Computed properties of Ag4CuIn (P3m1)

The starting structure is that of Ag (P6_3/mmc), with 1/6 of the Ag replaced by Cu and 1/6 of the Ag replaced by In in one ordered arrangement.

We optimised the atoms and lattice with plane-wave r2SCAN in our DFT code, keeping the symmetry. For comparison we relaxed it with PBEsol (our DFT code) and the machine-learned potential MACE-MPA-0.

Computing times, on virtual CPUs of a shared AMD EPYC server
Method | k-points | One run
r2SCAN (our DFT code) | 15×15×3 | 77 s on 1 CPU
r2SCAN (VASP) | 15×15×3 | not given
PBEsol (our DFT code) | 15×15×3 | 49 s on 1 CPU
r2SCAN+D4 (our DFT code) | 15×15×3 | 49 s on 1 CPU
HSE06 (our DFT code) | 14×14×3 | 61 s on 8 CPUs
HSE12 (our DFT code) | 14×14×3 | 64 s on 8 CPUs
MACE-MPA-0 | n/a | under 1 s on 1 CPU
One run is the wall time to compute the 6-atom cell from scratch, at fixed geometry with those k-points, plus any analysis of its bands, orbitals and charges, which differs between methods.

The density of states is a broadened average over interpolated bands, and can be 20% or more from the value at the Fermi level itself.

Property | r2SCAN | PBEsol | MACE-MPA-0
Formation energy (eV/atom) | 0.082 | 0.081 | 0.082
Volume per atom (Å³) | 17.37 | 16.80 | 18.20
Bulk modulus (GPa) | n/a | 106 | 74
Density of states at E_F (states/eV per atom) | 0.23 | 0.24 | n/a
Shear modulus (GPa) | n/a | 22 | 21
Debye temperature from elasticity (K) | n/a | 194 | 190
Highest phonon at Γ (cm⁻¹) | n/a | 204 | 178

It has no band gap in r2SCAN. It has none in HSE06 or HSE12 either.

At 0 K, PBEsol finds no imaginary vibration at the zone centre, though MACE-MPA-0 finds it unstable, with imaginary vibration in a supercell of 24 atoms (down to 48i cm⁻¹). In r2SCAN it is unstable against its elements.

The crystal is trigonal (P3m1). Its primitive cell in extended XYZ format, in Å:
6
Lattice="1.486 -2.5738 0 -2.972 0 0 0 0 -13.622" pbc="T T T"
Cu -1.486 -0.858 -3.466
Ag -1.486 -0.858 -12.51
Ag 0 -1.716 -10.189
Ag -1.486 -0.858 -7.857
Ag 0 -1.716 -5.517
In 0 -1.716 -1.327